Relaxed structures: Zr2HfPdSi4

In Zr2HfPdSi4, a fraction x of the Hf atoms was replaced by W. Every composition used one cell of 16 atoms with 2 of these sites, and the atoms and the lattice relaxed.

Zr4HfWPd2Si8 (Cm), relaxed in PBEsol (VASP) (doubtful: the cells may differ in a second way, such as a distortion that only some of them made, so their differences needn't come from the stated change):
{"group": "Cm", "cell": {"a": 10.516, "b": 7.539, "c": 7.906, "beta": 125.13}, "sites": [["Hf", "2a", 0.4975, 0, 0.6719], ["Pd", "4b", 0.4049, 0.2583, 0.8716], ["Si", "2a", 0.1879, 0, 0.5677], ["Si", "2a", 0.2036, 0.5, 0.5801], ["Si", "2a", 0.3293, 0.5, 0.0017], ["Si", "2a", 0.3324, 0, 0.9861], ["Si", "4b", 0.1619, 0.241, 0.9342], ["Si", "4b", 0.2895, 0.2546, 0.4729], ["W", "2a", 0.0019, 0, 0.666], ["Zr", "2a", 0.1569, 0.5, 0.174], ["Zr", "2a", 0.1578, 0, 0.1832], ["Zr", "4b", 0.4601, 0.2464, 0.3059]]}

Zr2WPdSi4 (Pm), relaxed in r2SCAN (VASP):
{"group": "Pm", "cell": {"a": 5.401, "b": 3.689, "c": 6.456, "beta": 97.5}, "sites": [["Pd", "1b", 0.798, 0.5, 0.8498], ["Si", "1a", 0.6191, 0, 0.0346], ["Si", "1a", 0.9279, 0, 0.6126], ["Si", "1b", 0.1525, 0.5, 0.4556], ["Si", "1b", 0.3157, 0.5, 0.9031], ["W", "1a", 0.4124, 0, 0.6509], ["Zr", "1a", 0.1332, 0, 0.1446], ["Zr", "1b", 0.6412, 0.5, 0.3488]]}

Zr2WPdSi4 (Pm), relaxed in PBEsol (VASP):
{"group": "Pm", "cell": {"a": 5.37, "b": 3.683, "c": 6.402, "beta": 97.81}, "sites": [["Pd", "1b", 0.7991, 0.5, 0.8501], ["Si", "1a", 0.6198, 0, 0.0367], ["Si", "1a", 0.9288, 0, 0.6169], ["Si", "1b", 0.1541, 0.5, 0.4532], ["Si", "1b", 0.3069, 0.5, 0.899], ["W", "1a", 0.4152, 0, 0.6505], ["Zr", "1a", 0.1338, 0, 0.1442], ["Zr", "1b", 0.6424, 0.5, 0.3494]]}
